Tetragonal Y2AuSi2 from first principles

The starting structure is a calculated one from the Alexandria database (agm003019132).

Method
Structure relaxed by r2SCAN in the program VASP. Also run on that structure: the hybrid HSE06 (VASP). Relaxed separately: PBEsol (Quantum ESPRESSO) and the machine-learned potential PET-OMAD-S.

Computing times, on virtual CPUs of a shared AMD EPYC server
Method | k-points | One run
r2SCAN (VASP) | 4×4×7 | not given
r2SCAN (GPAW) | 4×4×7 | 1.8 min on 8 CPUs
PBEsol (Quantum ESPRESSO) | 4×4×7 | not given
r2SCAN+rVV10 (VASP) | 4×4×7 | not given
v2-sregTM (VASP) | 4×4×7 | not given
HSE06 (VASP) | 6×6×8 | not given
sX-LDA (VASP) | 6×6×8 | not given
PET-OMAD-S | n/a | under 1 s on 1 CPU
One run is the wall time to compute the 10-atom cell from scratch, at fixed geometry with those k-points, plus any analysis of its bands, orbitals and charges, which differs between methods. HSE06 (VASP) takes its exact exchange from every second k-point along each axis. sX-LDA (VASP) takes its exact exchange from every second k-point along each axis.

HSE06 tends to make a metal's bands too wide and its moments too large, so a GGA is often nearer to measurement. The density of states is a broadened average over interpolated bands, and can be 20% or more from the value at the Fermi level itself.

Properties
Property | Method and value
Formation energy (eV/atom) | r2SCAN gives −0.862, PBEsol gives −0.878, PET-OMAD-S gives −0.892
Volume per atom (Å³) | r2SCAN gives 20.33, PBEsol gives 19.67, PET-OMAD-S gives 19.64
Bulk modulus (GPa) | PET-OMAD-S gives 87
Density of states at E_F (states/eV per atom) | r2SCAN gives 0.51, HSE06 gives 0.38, PBEsol gives 0.58
Highest phonon at Γ (cm⁻¹) | PBEsol gives 381, PET-OMAD-S gives 393

It has no band gap in r2SCAN. It has none in HSE06 or sX-LDA either.

Stability
At 0 K, PBEsol finds no imaginary vibration at the zone centre.

Structure
Tetragonal, P4/mbm (No. 127), with a = 6.872 Å, c = 4.305 Å
Si 4h (0.123, 0.377, 1/2)
Y 4g (0.324, 0.176, 0)
Au 2b (0, 0, 1/2)